Relaxed structures: InSb

A uniaxial stress strained InSb along [001]. Positive strain is tensile. The atoms and the rest of the lattice relaxed, so that the only stress is the imposed one.

InSb (Cmcm), relaxed in AM05 (VASP):
{"group": "Cmcm", "cell": {"a": 6.024, "b": 6.238, "c": 17.266}, "sites": [["In", "4c", 0, 0.0661, 0.75], ["In", "8f", 0, 0.3951, 0.5865], ["Sb", "4c", 0, 0.4353, 0.25], ["Sb", "8f", 0, 0.1073, 0.0761]]}

InSb (Cmcm), -1.2% uniaxial strain along [001], relaxed in PBEsol (our DFT code):
{"group": "Cmcm", "cell": {"a": 6.019, "b": 6.265, "c": 17.072}, "sites": [["In", "4c", 0, 0.0702, 0.75], ["In", "8f", 0, 0.3931, 0.5857], ["Sb", "4c", 0, 0.4326, 0.25], ["Sb", "8f", 0, 0.1088, 0.0769]]}

InSb (Cmcm), -1.2% uniaxial strain along [001], relaxed in r2SCAN (our DFT code) (doubtful: it relaxed to a cell whose proportions differ from the given one's by over 8%):
{"group": "Cmcm", "cell": {"a": 6.084, "b": 6.176, "c": 18.199}, "sites": [["In", "4c", 0, 0.0578, 0.75], ["In", "8f", 0, 0.4503, 0.5882], ["Sb", "4c", 0, 0.4462, 0.25], ["Sb", "8f", 0, 0.0499, 0.0763]]}

InSb (Cmcm), -1.2% uniaxial strain along [001], relaxed in r2SCAN-L (VASP) (doubtful: it relaxed to a cell whose proportions differ from the given one's by over 8%):
{"group": "Cmcm", "cell": {"a": 6.096, "b": 6.202, "c": 18.274}, "sites": [["In", "4c", 0, 0.0619, 0.75], ["In", "8f", 0, 0.4483, 0.5888], ["Sb", "4c", 0, 0.4425, 0.25], ["Sb", "8f", 0, 0.0517, 0.0759]]}

InSb (Cmcm), -1.2% uniaxial strain along [001], relaxed in HSE06 (our DFT code):
{"group": "Cmcm", "cell": {"a": 6.05, "b": 6.25, "c": 17.635}, "sites": [["In", "4c", 0, 0.0535, 0.75], ["In", "8f", 0, 0.4056, 0.588], ["Sb", "4c", 0, 0.4452, 0.25], ["Sb", "8f", 0, 0.0965, 0.0743]]}

InSb (Cmcm), +1.2% uniaxial strain along [001], relaxed in PBEsol (our DFT code):
{"group": "Cmcm", "cell": {"a": 6.017, "b": 6.213, "c": 17.486}, "sites": [["In", "4c", 0, 0.0584, 0.75], ["In", "8f", 0, 0.3993, 0.5867], ["Sb", "4c", 0, 0.4431, 0.25], ["Sb", "8f", 0, 0.1032, 0.0756]]}

InSb (Cmcm), +1.2% uniaxial strain along [001], relaxed in r2SCAN (our DFT code):
{"group": "Cmcm", "cell": {"a": 6.068, "b": 6.144, "c": 18.641}, "sites": [["In", "4c", 0, 0.0502, 0.75], ["In", "8f", 0, 0.4572, 0.5908], ["Sb", "4c", 0, 0.454, 0.25], ["Sb", "8f", 0, 0.0433, 0.0753]]}

InSb (Cmcm), +1.2% uniaxial strain along [001], relaxed in r2SCAN-L (VASP):
{"group": "Cmcm", "cell": {"a": 6.086, "b": 6.16, "c": 18.718}, "sites": [["In", "4c", 0, 0.048, 0.75], ["In", "8f", 0, 0.457, 0.5908], ["Sb", "4c", 0, 0.4555, 0.25], ["Sb", "8f", 0, 0.0437, 0.0751]]}

InSb (Cmcm), +1.2% uniaxial strain along [001], relaxed in HSE06 (our DFT code):
{"group": "Cmcm", "cell": {"a": 6.038, "b": 6.203, "c": 18.063}, "sites": [["In", "4c", 0, 0.0577, 0.75], ["In", "8f", 0, 0.4186, 0.5898], ["Sb", "4c", 0, 0.443, 0.25], ["Sb", "8f", 0, 0.0817, 0.0741]]}

InSb (Cmcm), +2.4% uniaxial strain along [001], relaxed in PBEsol (our DFT code):
{"group": "Cmcm", "cell": {"a": 6.012, "b": 6.186, "c": 17.694}, "sites": [["In", "4c", 0, 0.0559, 0.75], ["In", "8f", 0, 0.4046, 0.5872], ["Sb", "4c", 0, 0.445, 0.25], ["Sb", "8f", 0, 0.0969, 0.0752]]}

InSb (Cmcm), +2.4% uniaxial strain along [001], relaxed in AM05 (VASP):
{"group": "Cmcm", "cell": {"a": 6.016, "b": 6.201, "c": 17.684}, "sites": [["In", "4c", 0, 0.057, 0.75], ["In", "8f", 0, 0.4013, 0.5873], ["Sb", "4c", 0, 0.4437, 0.25], ["Sb", "8f", 0, 0.1007, 0.0749]]}

InSb (Cmcm), +2.4% uniaxial strain along [001], relaxed in r2SCAN (our DFT code):
{"group": "Cmcm", "cell": {"a": 6.062, "b": 6.113, "c": 18.862}, "sites": [["In", "4c", 0, 0.0482, 0.75], ["In", "8f", 0, 0.4631, 0.5927], ["Sb", "4c", 0, 0.455, 0.25], ["Sb", "8f", 0, 0.0371, 0.0753]]}

InSb (Cmcm), +2.4% uniaxial strain along [001], relaxed in r2SCAN-L (VASP):
{"group": "Cmcm", "cell": {"a": 6.077, "b": 6.139, "c": 18.94}, "sites": [["In", "4c", 0, 0.0578, 0.75], ["In", "8f", 0, 0.4598, 0.5929], ["Sb", "4c", 0, 0.4466, 0.25], ["Sb", "8f", 0, 0.0403, 0.0748]]}

InSb (Cmcm), +2.4% uniaxial strain along [001], relaxed in HSE06 (our DFT code):
{"group": "Cmcm", "cell": {"a": 6.045, "b": 6.172, "c": 18.277}, "sites": [["In", "4c", 0, 0.0665, 0.75], ["In", "8f", 0, 0.4354, 0.5904], ["Sb", "4c", 0, 0.4364, 0.25], ["Sb", "8f", 0, 0.0637, 0.0748]]}

InSb (Cmcm), +2.4% uniaxial strain along [001], other dimensions held, relaxed in PBEsol (our DFT code):
{"group": "Cmcm", "cell": {"a": 6.02, "b": 6.232, "c": 17.694}, "sites": [["In", "4c", 0, 0.0548, 0.75], ["In", "8f", 0, 0.4033, 0.5872], ["Sb", "4c", 0, 0.4469, 0.25], ["Sb", "8f", 0, 0.0989, 0.0749]]}

InSb (Cmcm), +2.4% uniaxial strain along [001], other dimensions held, relaxed in r2SCAN (our DFT code):
{"group": "Cmcm", "cell": {"a": 6.075, "b": 6.162, "c": 18.862}, "sites": [["In", "4c", 0, 0.0493, 0.75], ["In", "8f", 0, 0.4614, 0.5922], ["Sb", "4c", 0, 0.4549, 0.25], ["Sb", "8f", 0, 0.0392, 0.075]]}

InSb (Cmcm), +2.4% uniaxial strain along [001], other dimensions held, relaxed in r2SCAN-L (VASP):
{"group": "Cmcm", "cell": {"a": 6.085, "b": 6.184, "c": 18.94}, "sites": [["In", "4c", 0, 0.0447, 0.75], ["In", "8f", 0, 0.4581, 0.5923], ["Sb", "4c", 0, 0.4582, 0.25], ["Sb", "8f", 0, 0.042, 0.0746]]}

InSb (Cmcm), +2.4% uniaxial strain along [001], other dimensions held, relaxed in HSE06 (our DFT code):
{"group": "Cmcm", "cell": {"a": 6.044, "b": 6.224, "c": 18.277}, "sites": [["In", "4c", 0, 0.0649, 0.75], ["In", "8f", 0, 0.4312, 0.5904], ["Sb", "4c", 0, 0.4384, 0.25], ["Sb", "8f", 0, 0.068, 0.0745]]}
